Relaxed structures: TiZn6

Films of TiZn6 with (0001) faces were cut to different thicknesses. Each has the bulk's composition, and bare surfaces. The in-plane lattice was held at the bulk's, and all atoms relaxed.

TiZn6 (R-3m), relaxed in r2SCAN+rVV10:
{"group": "R-3m", "cell": {"a": 4.18, "c": 20.72}, "sites": [["Ti", "3a", 0, 0, 0], ["Zn", "6c", 0, 0, 0.1312], ["Zn", "6c", 0, 0, 0.256], ["Zn", "6c", 0, 0, 0.3931]]}

The (0001) surface of TiZn6 (R-3m), 6.9 Å film, relaxed in r2SCAN:
7
Lattice="4.198 0 0 -2.099 3.6356 0 0 0 18.421" pbc="T T F"
Zn 2.099 1.212 6.657
Zn 0 0 7.767
Zn 0 2.424 7.767
Ti 2.099 1.212 9.211
Zn 0 0 10.654
Zn 0 2.424 10.654
Zn 2.099 1.212 11.764

The (0001) surface of TiZn6 (R-3m), 6.9 Å film, relaxed in PBEsol:
7
Lattice="4.1771 0 0 -2.0885 3.6174 0 0 0 18.421" pbc="T T F"
Zn 2.089 1.206 6.667
Zn 0 0 7.788
Zn 0 2.412 7.789
Ti 2.089 1.206 9.211
Zn 0 0 10.632
Zn 0 2.412 10.633
Zn 2.089 1.206 11.754

The (0001) surface of TiZn6 (R-3m), 6.9 Å film, relaxed in r2SCAN+rVV10:
7
Lattice="4.1797 0 0 -2.0899 3.6197 0 0 0 18.421" pbc="T T F"
Zn 2.09 1.207 6.656
Zn 0 0 7.771
Zn 0 2.413 7.771
Ti 2.09 1.207 9.211
Zn 0 0 10.65
Zn 0 2.413 10.65
Zn 2.09 1.207 11.765

The (0001) surface of TiZn6 (R-3m), 13.8 Å film, relaxed in r2SCAN:
14
Lattice="4.198 0 0 -2.099 3.6356 0 0 0 25.3104" pbc="T T F"
Zn 2.099 1.212 6.635
Zn 0 0 7.689
Zn 0 2.424 7.817
Ti 2.099 1.212 9.183
Zn 0 0 10.44
Zn 0 2.424 10.796
Zn 2.099 1.212 11.9
Zn 0 2.424 13.41
Zn 2.099 1.212 14.514
Zn 0 0 14.871
Ti 0 2.424 16.127
Zn 2.099 1.212 17.494
Zn 0 0 17.621
Zn 0 2.424 18.675

The (0001) surface of TiZn6 (R-3m), 13.8 Å film, relaxed in PBEsol:
14
Lattice="4.1771 0 0 -2.0885 3.6174 0 0 0 25.3104" pbc="T T F"
Zn 2.089 1.206 6.672
Zn 0 0 7.742
Zn 0 2.412 7.878
Ti 2.089 1.206 9.21
Zn 0 0 10.484
Zn 0 2.412 10.793
Zn 2.089 1.206 11.912
Zn 0 2.412 13.398
Zn 2.089 1.206 14.517
Zn 0 0 14.827
Ti 0 2.412 16.1
Zn 2.089 1.206 17.433
Zn 0 0 17.569
Zn 0 2.412 18.639

The (0001) surface of TiZn6 (R-3m), 13.8 Å film, relaxed in r2SCAN+rVV10:
14
Lattice="4.1797 0 0 -2.0899 3.6197 0 0 0 25.3104" pbc="T T F"
Zn 2.09 1.207 6.652
Zn 0 0 7.709
Zn 0 2.413 7.843
Ti 2.09 1.207 9.2
Zn 0 0 10.463
Zn 0 2.413 10.802
Zn 2.09 1.207 11.909
Zn 0 2.413 13.401
Zn 2.09 1.207 14.509
Zn 0 0 14.847
Ti 0 2.413 16.111
Zn 2.09 1.207 17.467
Zn 0 0 17.601
Zn 0 2.413 18.658

The (0001) surface of TiZn6 (R-3m), 20.7 Å film, relaxed in r2SCAN:
21
Lattice="4.198 0 0 -2.099 3.6356 0 0 0 32.1997" pbc="T T F"
Zn 2.099 1.212 6.606
Zn 0 0 7.667
Zn 0 2.424 7.805
Ti 2.099 1.212 9.152
Zn 0 0 10.435
Zn 0 2.424 10.756
Zn 2.099 1.212 11.877
Zn 0 2.424 13.378
Zn 2.099 1.212 14.472
Zn 0 0 14.885
Ti 0 2.424 16.1
Zn 2.099 1.212 17.315
Zn 0 0 17.728
Zn 0 2.424 18.821
Zn 0 0 20.323
Zn 0 2.424 21.443
Zn 2.099 1.212 21.765
Ti 0 0 23.048
Zn 0 2.424 24.395
Zn 2.099 1.212 24.533
Zn 0 0 25.593

The (0001) surface of TiZn6 (R-3m), 20.7 Å film, relaxed in PBEsol:
21
Lattice="4.1771 0 0 -2.0885 3.6174 0 0 0 32.1997" pbc="T T F"
Zn 2.089 1.206 6.67
Zn 0 0 7.744
Zn 0 2.412 7.887
Ti 2.089 1.206 9.206
Zn 0 0 10.507
Zn 0 2.412 10.777
Zn 2.089 1.206 11.913
Zn 0 2.412 13.393
Zn 2.089 1.206 14.498
Zn 0 0 14.878
Ti 0 2.412 16.1
Zn 2.089 1.206 17.322
Zn 0 0 17.702
Zn 0 2.412 18.807
Zn 0 0 20.286
Zn 0 2.412 21.423
Zn 2.089 1.206 21.693
Ti 0 0 22.994
Zn 0 2.412 24.313
Zn 2.089 1.206 24.455
Zn 0 0 25.53

The (0001) surface of TiZn6 (R-3m), 20.7 Å film, relaxed in r2SCAN+rVV10:
21
Lattice="4.1797 0 0 -2.0899 3.6197 0 0 0 32.1997" pbc="T T F"
Zn 2.09 1.207 6.641
Zn 0 0 7.706
Zn 0 2.413 7.846
Ti 2.09 1.207 9.186
Zn 0 0 10.477
Zn 0 2.413 10.779
Zn 2.09 1.207 11.903
Zn 0 2.413 13.386
Zn 2.09 1.207 14.483
Zn 0 0 14.878
Ti 0 2.413 16.1
Zn 2.09 1.207 17.321
Zn 0 0 17.717
Zn 0 2.413 18.814
Zn 0 0 20.297
Zn 0 2.413 21.42
Zn 2.09 1.207 21.723
Ti 0 0 23.014
Zn 0 2.413 24.354
Zn 2.09 1.207 24.494
Zn 0 0 25.558
